Cd5PbSe4Te2 (P3m1)

This crystal was modelled from Cd5ZnSe4Te2 (P3m1; itself made from CdSe by substitution) by replacing Zn by Pb.

Our DFT code relaxed the cell in r2SCAN, with our DFT code's soft PAW datasets, plane waves to 500 eV, Gaussian smearing of 0.02 eV. That geometry also served for the hybrid HSE06 (VASP). A copy was also relaxed with PBEsol (our DFT code).

Computing times, on virtual CPUs of a shared AMD EPYC server
Method | k-points | One run
r2SCAN (our DFT code) | 7×7×1 | 89 s on 1 CPU
PBEsol (our DFT code) | 7×7×1 | 46 s on 1 CPU
r2SCAN+rVV10 (our DFT code) | 7×7×1 | 47 s on 1 CPU
r2SCAN-L (VASP) | 7×7×1 | not given
SCAN0 (VASP) | 4×4×1 | not given
HSE06 (VASP) | 4×4×1 | not given
One run is the wall time to compute the 12-atom cell from scratch, at fixed geometry with those k-points, plus any analysis of its bands, orbitals and charges, which differs between methods.

A machine-learned potential finds that this structure, once disturbed, distorts and gains at least 13 meV per atom. Spin-orbit coupling is left out of the properties listed below, though the crystal holds Pb and Te.

The crystal is trigonal (P3m1). Its primitive cell in POSCAR format:
Cd5PbSe4Te2
1.0
4.4716 0 0
-2.2358 3.8725 0
0 0 22.5927
Pb Se Cd Te
1 4 5 2
Direct
0 0 0.1691
0 0 0.3063
0.6667 0.3333 0.11
0.6667 0.3333 0.4603
0 0 0.9582
0.6667 0.3333 0.3421
0 0 0.4937
0.6667 0.3333 0.6672
0 0 0.8399
0.6667 0.3333 0.9914
0 0 0.6204
0.6667 0.3333 0.7931

Pb has 4 Se at 2.91 to 3.10 Å.

At 0 K, PBEsol finds a vibration that is very soft or unstable.

Property | Method and value
Band gap (eV) | r2SCAN gives 0.83, HSE06 gives 1.22, PBEsol gives 0.40
Formation energy (eV/atom) | r2SCAN gives −0.621, PBEsol gives −0.435
Volume per atom (Å³) | r2SCAN gives 32.60, PBEsol gives 31.70
Harmonic-mean electron mass (m_e) | r2SCAN gives 0.182, PBEsol gives 0.135
Harmonic-mean hole mass (m_e) | r2SCAN gives 0.37, PBEsol gives 0.28
Highest TO phonon at Γ (cm⁻¹) | PBEsol gives 190

In r2SCAN the gap is direct; the valence edge is mainly Te p. SCAN0 typically makes a semiconductor's gap 0.7 eV too wide. The hybrid SCAN0 in the program VASP disagrees on the band gap, giving 2.00 eV.